Relaxed structures: Zr2Sn3S5Se5

In Zr2Sn3S5Se5, one Se atom in 15 (site 5 of 5) was replaced by As, Br or I. All runs used one cell of 45 atoms, in which the atoms and the lattice relaxed.

As substituting for Se (site 5 of 5) in Zr2Sn3S5Se5 (P3m1), 1 in 15, relaxed in r2SCAN+D3(BJ):
{"group": "P31m", "cell": {"a": 6.482, "c": 29.953}, "sites": [["As", "1a", 0, 0, 0.0508], ["S", "1a", 0, 0, 0.6505], ["S", "1a", 0, 0, 0.854], ["S", "2b", "1/3", "2/3", 0.6505], ["S", "2b", "1/3", "2/3", 0.854], ["S", "3c", 0, 0.3323, 0.142], ["S", "3c", 0, 0.3333, 0.5565], ["S", "3c", 0, 0.3333, 0.9505], ["Se", "1a", 0, 0, 0.2435], ["Se", "1a", 0, 0, 0.4546], ["Se", "2b", "1/3", "2/3", 0.0504], ["Se", "2b", "1/3", "2/3", 0.2434], ["Se", "2b", "1/3", "2/3", 0.4546], ["Se", "3c", 0, 0.3334, 0.3478], ["Se", "3c", 0, 0.3334, 0.7527], ["Sn", "3c", 0, 0.6666, 0.4012], ["Sn", "3c", 0, 0.6667, 0.8059], ["Sn", "3c", 0, 0.6669, 0.1902], ["Zr", "3c", 0, 0.6667, 0.6035], ["Zr", "3c", 0, 0.6697, 0.9966]]}

As substituting for Se (site 5 of 5) in Zr2Sn3S5Se5 (P3m1), 1 in 15, relaxed in rVV10:
{"group": "P31m", "cell": {"a": 6.599, "c": 29.719}, "sites": [["As", "1a", 0, 0, 0.0524], ["S", "1a", 0, 0, 0.6509], ["S", "1a", 0, 0, 0.8557], ["S", "2b", "1/3", "2/3", 0.6509], ["S", "2b", "1/3", "2/3", 0.8557], ["S", "3c", 0, 0.3318, 0.1406], ["S", "3c", 0, 0.3332, 0.9503], ["S", "3c", 0, 0.3333, 0.556], ["Se", "1a", 0, 0, 0.2458], ["Se", "1a", 0, 0, 0.4559], ["Se", "2b", "1/3", "2/3", 0.0514], ["Se", "2b", "1/3", "2/3", 0.2458], ["Se", "2b", "1/3", "2/3", 0.4559], ["Se", "3c", 0, 0.3334, 0.3451], ["Se", "3c", 0, 0.3334, 0.751], ["Sn", "3c", 0, 0.6666, 0.4006], ["Sn", "3c", 0, 0.6667, 0.8061], ["Sn", "3c", 0, 0.6668, 0.1905], ["Zr", "3c", 0, 0.6667, 0.6034], ["Zr", "3c", 0, 0.6697, 0.9965]]}

Br substituting for Se (site 5 of 5) in Zr2Sn3S5Se5 (P3m1), 1 in 15, spin-polarized, relaxed in r2SCAN+D3(BJ):
{"group": "P31m", "cell": {"a": 6.476, "c": 30.326}, "sites": [["Br", "1a", 0, 0, 0.0481], ["S", "1a", 0, 0, 0.6498], ["S", "1a", 0, 0, 0.8508], ["S", "2b", "1/3", "2/3", 0.6498], ["S", "2b", "1/3", "2/3", 0.8508], ["S", "3c", 0, 0.3238, 0.9476], ["S", "3c", 0, 0.3332, 0.1467], ["S", "3c", 0, 0.3333, 0.5567], ["Se", "1a", 0, 0, 0.2471], ["Se", "1a", 0, 0, 0.4561], ["Se", "2b", "1/3", "2/3", 0.0473], ["Se", "2b", "1/3", "2/3", 0.247], ["Se", "2b", "1/3", "2/3", 0.4561], ["Se", "3c", 0, 0.3333, 0.3505], ["Se", "3c", 0, 0.3334, 0.7506], ["Sn", "3c", 0, 0.6666, 0.8031], ["Sn", "3c", 0, 0.6667, 0.4034], ["Sn", "3c", 0, 0.6669, 0.1945], ["Zr", "3c", 0, 0.6456, 0.9923], ["Zr", "3c", 0, 0.6667, 0.6032]]}

Br substituting for Se (site 5 of 5) in Zr2Sn3S5Se5 (P3m1), 1 in 15, spin-polarized, relaxed in rVV10:
{"group": "P31m", "cell": {"a": 6.593, "c": 30.064}, "sites": [["Br", "1a", 0, 0, 0.0492], ["S", "1a", 0, 0, 0.6503], ["S", "1a", 0, 0, 0.8527], ["S", "2b", "1/3", "2/3", 0.6503], ["S", "2b", "1/3", "2/3", 0.8527], ["S", "3c", 0, 0.3234, 0.9476], ["S", "3c", 0, 0.3333, 0.5562], ["S", "3c", 0, 0.3333, 0.145], ["Se", "1a", 0, 0, 0.2491], ["Se", "1a", 0, 0, 0.4574], ["Se", "2b", "1/3", "2/3", 0.0486], ["Se", "2b", "1/3", "2/3", 0.2491], ["Se", "2b", "1/3", "2/3", 0.4574], ["Se", "3c", 0, 0.3334, 0.3477], ["Se", "3c", 0, 0.3334, 0.749], ["Sn", "3c", 0, 0.6666, 0.8033], ["Sn", "3c", 0, 0.6667, 0.4027], ["Sn", "3c", 0, 0.6668, 0.1946], ["Zr", "3c", 0, 0.6442, 0.9924], ["Zr", "3c", 0, 0.6667, 0.6032]]}

I substituting for Se (site 5 of 5) in Zr2Sn3S5Se5 (P3m1), 1 in 15, spin-polarized, relaxed in r2SCAN+D3(BJ):
{"group": "P31m", "cell": {"a": 6.488, "c": 30.494}, "sites": [["I", "1a", 0, 0, 0.0529], ["S", "1a", 0, 0, 0.6493], ["S", "1a", 0, 0, 0.849], ["S", "2b", "1/3", "2/3", 0.6493], ["S", "2b", "1/3", "2/3", 0.8491], ["S", "3c", 0, 0.3215, 0.9451], ["S", "3c", 0, 0.3333, 0.5569], ["S", "3c", 0, 0.3347, 0.1495], ["Se", "1a", 0, 0, 0.2491], ["Se", "1a", 0, 0, 0.4569], ["Se", "2b", "1/3", "2/3", 0.044], ["Se", "2b", "1/3", "2/3", 0.2493], ["Se", "2b", "1/3", "2/3", 0.4568], ["Se", "3c", 0, 0.3333, 0.3519], ["Se", "3c", 0, 0.3334, 0.7495], ["Sn", "3c", 0, 0.6666, 0.8016], ["Sn", "3c", 0, 0.6666, 0.1971], ["Sn", "3c", 0, 0.6667, 0.4045], ["Zr", "3c", 0, 0.6446, 0.9893], ["Zr", "3c", 0, 0.6667, 0.6031]]}

I substituting for Se (site 5 of 5) in Zr2Sn3S5Se5 (P3m1), 1 in 15, spin-polarized, relaxed in rVV10:
{"group": "P31m", "cell": {"a": 6.605, "c": 30.211}, "sites": [["I", "1a", 0, 0, 0.0542], ["S", "1a", 0, 0, 0.6498], ["S", "1a", 0, 0, 0.851], ["S", "2b", "1/3", "2/3", 0.6498], ["S", "2b", "1/3", "2/3", 0.8511], ["S", "3c", 0, 0.321, 0.9453], ["S", "3c", 0, 0.3333, 0.5564], ["S", "3c", 0, 0.3356, 0.1476], ["Se", "1a", 0, 0, 0.251], ["Se", "1a", 0, 0, 0.4581], ["Se", "2b", "1/3", "2/3", 0.0455], ["Se", "2b", "1/3", "2/3", 0.2512], ["Se", "2b", "1/3", "2/3", 0.4581], ["Se", "3c", 0, 0.3333, 0.349], ["Se", "3c", 0, 0.3334, 0.7479], ["Sn", "3c", 0, 0.6665, 0.1971], ["Sn", "3c", 0, 0.6666, 0.8019], ["Sn", "3c", 0, 0.6667, 0.4037], ["Zr", "3c", 0, 0.6432, 0.9896], ["Zr", "3c", 0, 0.6667, 0.603]]}
